Relaxed structures: LaRhSi3

Shear strain was applied to LaRhSi3 between [100] and [001]. The strain is the decrease of the right angle between them, in hundredths of a radian. Indices refer to the conventional cell of the ordered crystal (I4mm). Only the atoms relaxed in the strained cells.

LaRhSi3 (I4mm), +1.2% shear strain between [100] and [001], relaxed in PBEsol (our DFT code):
{"group": "Cm", "cell": {"a": 10.626, "b": 4.239, "c": 4.239, "beta": 112.82}, "sites": [["La", "2a", 0.0001, 0, 0.0004], ["Rh", "2a", 0.346, 0, 0.3439], ["Si", "2a", 0.0879, 0.5, 0.5886], ["Si", "2a", 0.238, 0.5, 0.239], ["Si", "2a", 0.238, 0, 0.7381]]}

LaRhSi3 (I4mm), +1.2% shear strain between [100] and [001], relaxed in r2SCAN (our DFT code):
{"group": "Cm", "cell": {"a": 10.705, "b": 4.273, "c": 4.273, "beta": 112.84}, "sites": [["La", "2a", 0.0002, 0, 0.0003], ["Rh", "2a", 0.3453, 0, 0.3433], ["Si", "2a", 0.0882, 0.5, 0.5884], ["Si", "2a", 0.2381, 0, 0.7381], ["Si", "2a", 0.2381, 0.5, 0.2399]]}

LaRhSi3 (I4mm), +2.4% shear strain between [100] and [001], relaxed in PBEsol (our DFT code):
{"group": "Cm", "cell": {"a": 10.58, "b": 4.239, "c": 4.24, "beta": 112.24}, "sites": [["La", "2a", 0.0001, 0, 0.0008], ["Rh", "2a", 0.346, 0, 0.3419], ["Si", "2a", 0.0879, 0.5, 0.5892], ["Si", "2a", 0.238, 0.5, 0.24], ["Si", "2a", 0.2381, 0, 0.7382]]}

LaRhSi3 (I4mm), +2.4% shear strain between [100] and [001], relaxed in r2SCAN (our DFT code):
{"group": "Cm", "cell": {"a": 10.658, "b": 4.273, "c": 4.273, "beta": 112.25}, "sites": [["La", "2a", 0.0002, 0, 0.0003], ["Rh", "2a", 0.3453, 0, 0.3412], ["Si", "2a", 0.0882, 0.5, 0.5886], ["Si", "2a", 0.2381, 0, 0.7381], ["Si", "2a", 0.2382, 0.5, 0.2417]]}

LaRhSi3 (I4mm), +3.6% shear strain between [100] and [001], relaxed in PBEsol (our DFT code):
{"group": "Cm", "cell": {"a": 10.533, "b": 4.239, "c": 4.24, "beta": 111.66}, "sites": [["La", "2a", 0, 0, 0.0011], ["Rh", "2a", 0.346, 0, 0.3398], ["Si", "2a", 0.0879, 0.5, 0.59], ["Si", "2a", 0.238, 0.5, 0.2409], ["Si", "2a", 0.2381, 0, 0.7382]]}

LaRhSi3 (I4mm), +3.6% shear strain between [100] and [001], relaxed in PBE (Quantum ESPRESSO):
{"group": "Cm", "cell": {"a": 10.634, "b": 4.286, "c": 4.287, "beta": 111.69}, "sites": [["La", "2a", 0.0001, 0, 0.0006], ["Rh", "2a", 0.3456, 0, 0.3395], ["Si", "2a", 0.0884, 0.5, 0.59], ["Si", "2a", 0.2379, 0.5, 0.2419], ["Si", "2a", 0.2379, 0, 0.7381]]}

LaRhSi3 (I4mm), +3.6% shear strain between [100] and [001], relaxed in r2SCAN (our DFT code):
{"group": "Cm", "cell": {"a": 10.612, "b": 4.273, "c": 4.273, "beta": 111.67}, "sites": [["La", "2a", 0.0002, 0, 0.0003], ["Rh", "2a", 0.3453, 0, 0.3391], ["Si", "2a", 0.0881, 0.5, 0.5889], ["Si", "2a", 0.2382, 0, 0.7381], ["Si", "2a", 0.2382, 0.5, 0.2436]]}
